Relaxed structures: SiGe5P8

Hydrostatic pressure was applied to SiGe5P8. The atoms and the lattice relaxed at each pressure.

SiGe5P8 (Pm), unstable to distortion according to a learned potential, relaxed in PBE (GPAW):
{"group": "Pm", "cell": {"a": 9.902, "b": 3.812, "c": 9.953, "beta": 119.14}, "sites": [["Ge", "1a", 0.4061, 0, 0.2331], ["Ge", "1a", 0.8201, 0, 0.6126], ["Ge", "1b", 0.1747, 0.5, 0.3997], ["Ge", "1b", 0.2139, 0.5, 0.8395], ["Ge", "1b", 0.5928, 0.5, 0.7896], ["P", "1a", 0.0341, 0, 0.2503], ["P", "1a", 0.3574, 0, 0.9744], ["P", "1a", 0.6002, 0, 0.6503], ["P", "1a", 0.6792, 0, 0.3442], ["P", "1b", 0.3178, 0.5, 0.6707], ["P", "1b", 0.4047, 0.5, 0.3757], ["P", "1b", 0.6505, 0.5, 0.053], ["P", "1b", 0.9671, 0.5, 0.6203], ["Si", "1a", 0.7815, 0, 0.1867]]}

SiGe5P8 (Pm), unstable to distortion according to a learned potential, relaxed in AM05 (VASP):
{"group": "Pm", "cell": {"a": 9.707, "b": 3.769, "c": 9.867, "beta": 119.17}, "sites": [["Ge", "1a", 0.4027, 0, 0.2336], ["Ge", "1a", 0.8141, 0, 0.6078], ["Ge", "1b", 0.1799, 0.5, 0.4048], ["Ge", "1b", 0.2113, 0.5, 0.8418], ["Ge", "1b", 0.5939, 0.5, 0.7887], ["P", "1a", 0.0413, 0, 0.2523], ["P", "1a", 0.359, 0, 0.9766], ["P", "1a", 0.5898, 0, 0.6426], ["P", "1a", 0.6783, 0, 0.3402], ["P", "1b", 0.317, 0.5, 0.6741], ["P", "1b", 0.4142, 0.5, 0.3834], ["P", "1b", 0.6496, 0.5, 0.0511], ["P", "1b", 0.9647, 0.5, 0.618], ["Si", "1a", 0.7842, 0, 0.185]]}

SiGe5P8 (Pm), unstable to distortion according to a learned potential, relaxed in revTPSS (VASP):
{"group": "Pm", "cell": {"a": 9.774, "b": 3.768, "c": 9.925, "beta": 119.16}, "sites": [["Ge", "1a", 0.4002, 0, 0.2315], ["Ge", "1a", 0.8158, 0, 0.6058], ["Ge", "1b", 0.1788, 0.5, 0.4068], ["Ge", "1b", 0.2113, 0.5, 0.8377], ["Ge", "1b", 0.5967, 0.5, 0.7913], ["P", "1a", 0.0388, 0, 0.2552], ["P", "1a", 0.3552, 0, 0.9754], ["P", "1a", 0.5981, 0, 0.6487], ["P", "1a", 0.675, 0, 0.3396], ["P", "1b", 0.3207, 0.5, 0.6746], ["P", "1b", 0.4074, 0.5, 0.3782], ["P", "1b", 0.6525, 0.5, 0.052], ["P", "1b", 0.9662, 0.5, 0.6147], ["Si", "1a", 0.7833, 0, 0.1885]]}

SiGe5P8 (Pm), at 2 GPa, relaxed in r2SCAN (VASP):
{"group": "Pm", "cell": {"a": 9.72, "b": 3.717, "c": 9.778, "beta": 119.08}, "sites": [["Ge", "1a", 0.4059, 0, 0.2347], ["Ge", "1a", 0.8198, 0, 0.609], ["Ge", "1b", 0.1743, 0.5, 0.4024], ["Ge", "1b", 0.2145, 0.5, 0.838], ["Ge", "1b", 0.5925, 0.5, 0.7881], ["P", "1a", 0.0342, 0, 0.2517], ["P", "1a", 0.3528, 0, 0.977], ["P", "1a", 0.6061, 0, 0.6537], ["P", "1a", 0.6776, 0, 0.3429], ["P", "1b", 0.3181, 0.5, 0.6705], ["P", "1b", 0.4014, 0.5, 0.3747], ["P", "1b", 0.6537, 0.5, 0.0488], ["P", "1b", 0.9688, 0.5, 0.6216], ["Si", "1a", 0.7804, 0, 0.1869]]}

SiGe5P8 (Pm), at 2 GPa, relaxed in PBE (GPAW):
{"group": "Pm", "cell": {"a": 9.721, "b": 3.776, "c": 9.787, "beta": 118.77}, "sites": [["Ge", "1a", 0.4065, 0, 0.2335], ["Ge", "1a", 0.8195, 0, 0.6155], ["Ge", "1b", 0.175, 0.5, 0.399], ["Ge", "1b", 0.2103, 0.5, 0.8434], ["Ge", "1b", 0.5915, 0.5, 0.7901], ["P", "1a", 0.0383, 0, 0.2439], ["P", "1a", 0.3596, 0, 0.974], ["P", "1a", 0.594, 0, 0.6471], ["P", "1a", 0.6823, 0, 0.3454], ["P", "1b", 0.314, 0.5, 0.6708], ["P", "1b", 0.4103, 0.5, 0.3801], ["P", "1b", 0.6482, 0.5, 0.0538], ["P", "1b", 0.966, 0.5, 0.6185], ["Si", "1a", 0.7844, 0, 0.1849]]}

SiGe5P8 (Pm), at 2 GPa, relaxed in AM05 (VASP):
{"group": "Pm", "cell": {"a": 9.624, "b": 3.689, "c": 9.73, "beta": 118.91}, "sites": [["Ge", "1a", 0.4104, 0, 0.2336], ["Ge", "1a", 0.8171, 0, 0.6191], ["Ge", "1b", 0.1793, 0.5, 0.4002], ["Ge", "1b", 0.2071, 0.5, 0.8442], ["Ge", "1b", 0.586, 0.5, 0.7888], ["P", "1a", 0.0419, 0, 0.2414], ["P", "1a", 0.3639, 0, 0.9746], ["P", "1a", 0.5814, 0, 0.639], ["P", "1a", 0.687, 0, 0.3476], ["P", "1b", 0.3087, 0.5, 0.6705], ["P", "1b", 0.4185, 0.5, 0.3867], ["P", "1b", 0.6452, 0.5, 0.0533], ["P", "1b", 0.9661, 0.5, 0.6151], ["Si", "1a", 0.7873, 0, 0.1858]]}

SiGe5P8 (Pm), at 4 GPa, relaxed in r2SCAN (VASP):
{"group": "Pm", "cell": {"a": 9.61, "b": 3.689, "c": 9.645, "beta": 118.75}, "sites": [["Ge", "1a", 0.4091, 0, 0.2353], ["Ge", "1a", 0.8198, 0, 0.6134], ["Ge", "1b", 0.1739, 0.5, 0.3993], ["Ge", "1b", 0.2124, 0.5, 0.8414], ["Ge", "1b", 0.5889, 0.5, 0.7881], ["P", "1a", 0.036, 0, 0.2445], ["P", "1a", 0.3559, 0, 0.9764], ["P", "1a", 0.6015, 0, 0.6521], ["P", "1a", 0.6818, 0, 0.3455], ["P", "1b", 0.3134, 0.5, 0.6687], ["P", "1b", 0.4054, 0.5, 0.377], ["P", "1b", 0.6511, 0.5, 0.05], ["P", "1b", 0.9682, 0.5, 0.6227], ["Si", "1a", 0.7827, 0, 0.1857]]}

SiGe5P8 (Pm), at 4 GPa, relaxed in PBE (GPAW):
{"group": "Pm", "cell": {"a": 9.605, "b": 3.7, "c": 9.678, "beta": 118.63}, "sites": [["Ge", "1a", 0.3883, 0, 0.172], ["Ge", "1a", 0.7899, 0, 0.581], ["Ge", "1a", 0.8459, 0, 0.2082], ["Ge", "1b", 0.2338, 0.5, 0.4182], ["Ge", "1b", 0.636, 0.5, 0.8263], ["P", "1a", 0.0576, 0, 0.6424], ["P", "1a", 0.3804, 0, 0.4125], ["P", "1a", 0.6173, 0, 0.9666], ["P", "1a", 0.6631, 0, 0.3036], ["P", "1b", 0.2273, 0.5, 0.0345], ["P", "1b", 0.3581, 0.5, 0.6942], ["P", "1b", 0.6451, 0.5, 0.5866], ["P", "1b", 0.9706, 0.5, 0.3675], ["Si", "1b", 0.1868, 0.5, 0.7864]]}

SiGe5P8 (Pm), at 4 GPa, relaxed in AM05 (VASP):
{"group": "Pm", "cell": {"a": 9.468, "b": 3.655, "c": 9.47, "beta": 118.41}, "sites": [["Ge", "1a", 0.3888, 0, 0.1773], ["Ge", "1a", 0.788, 0, 0.574], ["Ge", "1a", 0.8548, 0, 0.2025], ["Ge", "1b", 0.233, 0.5, 0.4243], ["Ge", "1b", 0.6399, 0.5, 0.8199], ["P", "1a", 0.0586, 0, 0.6411], ["P", "1a", 0.3864, 0, 0.4248], ["P", "1a", 0.617, 0, 0.9618], ["P", "1a", 0.664, 0, 0.294], ["P", "1b", 0.2228, 0.5, 0.0433], ["P", "1b", 0.3599, 0.5, 0.7029], ["P", "1b", 0.6348, 0.5, 0.5696], ["P", "1b", 0.9682, 0.5, 0.3727], ["Si", "1b", 0.1838, 0.5, 0.792]]}

SiGe5P8 (Pm), at 4 GPa, relaxed in revTPSS (VASP):
{"group": "Pm", "cell": {"a": 9.531, "b": 3.662, "c": 9.549, "beta": 118.18}, "sites": [["Ge", "1a", 0.3912, 0, 0.1756], ["Ge", "1a", 0.7913, 0, 0.5786], ["Ge", "1a", 0.8481, 0, 0.203], ["Ge", "1b", 0.2309, 0.5, 0.4188], ["Ge", "1b", 0.6352, 0.5, 0.8222], ["P", "1a", 0.0599, 0, 0.6449], ["P", "1a", 0.3806, 0, 0.4169], ["P", "1a", 0.6145, 0, 0.965], ["P", "1a", 0.6645, 0, 0.3004], ["P", "1b", 0.2274, 0.5, 0.0405], ["P", "1b", 0.3576, 0.5, 0.6959], ["P", "1b", 0.6434, 0.5, 0.5806], ["P", "1b", 0.9676, 0.5, 0.3668], ["Si", "1b", 0.1878, 0.5, 0.791]]}
